Relaxed structures: GeSn5N8

The amount of Sb in GeSn5N8 was varied, by putting it in place of one Sn atom (4-fold site) in cells of 56 and 14 atoms. In each cell the atoms and the lattice relaxed.

GeSn5N8 (F-43m), relaxed in r2SCAN (VASP):
{"group": "F-43m", "cell": {"a": 8.918}, "sites": [["Ge", "4a", 0, 0, 0], ["N", "16e", 0.1162, 0.1162, 0.3838], ["N", "16e", 0.1275, 0.1275, 0.8725], ["Sn", "4c", 0.25, 0.25, 0.25], ["Sn", "16e", 0.1247, 0.1247, 0.6247]]}

GeSn5N8 (F-43m), relaxed in LDA (ABINIT):
{"group": "F-43m", "cell": {"a": 8.855}, "sites": [["Ge", "4a", 0, 0, 0], ["N", "16e", 0.1162, 0.1162, 0.3838], ["N", "16e", 0.1272, 0.1272, 0.8728], ["Sn", "4c", 0.25, 0.25, 0.25], ["Sn", "16e", 0.1249, 0.1249, 0.6249]]}

Sb substituting for Sn (4-fold site) in GeSn5N8 (F-43m), 5% Sb, relaxed in r2SCAN (VASP):
{"group": "P-43m", "cell": {"a": 8.937}, "sites": [["Ge", "4e", 0.25, 0.25, 0.25], ["N", "4e", 0.1223, 0.1223, 0.1223], ["N", "4e", 0.3692, 0.3692, 0.6308], ["N", "12i", 0.1228, 0.3782, 0.3782], ["N", "12i", 0.1349, 0.1349, 0.6337], ["Sb", "1b", 0.5, 0.5, 0.5], ["Sn", "3d", 0, 0, 0.5], ["Sn", "4e", 0.125, 0.125, 0.875], ["Sn", "12i", 0.1237, 0.3751, 0.6249]]}

Sb substituting for Sn (4-fold site) in GeSn5N8 (F-43m), 5% Sb, relaxed in PBEsol (Quantum ESPRESSO):
{"group": "P-43m", "cell": {"a": 8.935}, "sites": [["Ge", "4e", 0.25, 0.25, 0.25], ["N", "4e", 0.1224, 0.1224, 0.1224], ["N", "4e", 0.3688, 0.3688, 0.6312], ["N", "12i", 0.1229, 0.3781, 0.3781], ["N", "12i", 0.1348, 0.1348, 0.6338], ["Sb", "1b", 0.5, 0.5, 0.5], ["Sn", "3d", 0, 0, 0.5], ["Sn", "4e", 0.1249, 0.1249, 0.8751], ["Sn", "12i", 0.1236, 0.3752, 0.6248]]}

Sb substituting for Sn (4-fold site) in GeSn5N8 (F-43m), 20% Sb, spin-polarized, relaxed in r2SCAN (VASP):
{"group": "F-43m", "cell": {"a": 8.99}, "sites": [["Ge", "4a", 0, 0, 0], ["N", "16e", 0.1155, 0.1155, 0.3845], ["N", "16e", 0.1282, 0.1282, 0.8718], ["Sb", "4c", 0.25, 0.25, 0.25], ["Sn", "16e", 0.1257, 0.1257, 0.6257]]}

Sb substituting for Sn (4-fold site) in GeSn5N8 (F-43m), 20% Sb, spin-polarized, relaxed in PBEsol (Quantum ESPRESSO):
{"group": "F-43m", "cell": {"a": 8.985}, "sites": [["Ge", "4a", 0, 0, 0], ["N", "16e", 0.1155, 0.1155, 0.3845], ["N", "16e", 0.128, 0.128, 0.872], ["Sb", "4c", 0.25, 0.25, 0.25], ["Sn", "16e", 0.1258, 0.1258, 0.6258]]}

Sb substituting for Sn (4-fold site) in GeSn5N8 (F-43m), 20% Sb, spin-polarized, relaxed in LDA (ABINIT):
{"group": "F-43m", "cell": {"a": 8.925}, "sites": [["Ge", "4a", 0, 0, 0], ["N", "16e", 0.1155, 0.1155, 0.3845], ["N", "16e", 0.1278, 0.1278, 0.8722], ["Sb", "4c", 0.25, 0.25, 0.25], ["Sn", "16e", 0.1258, 0.1258, 0.6258]]}
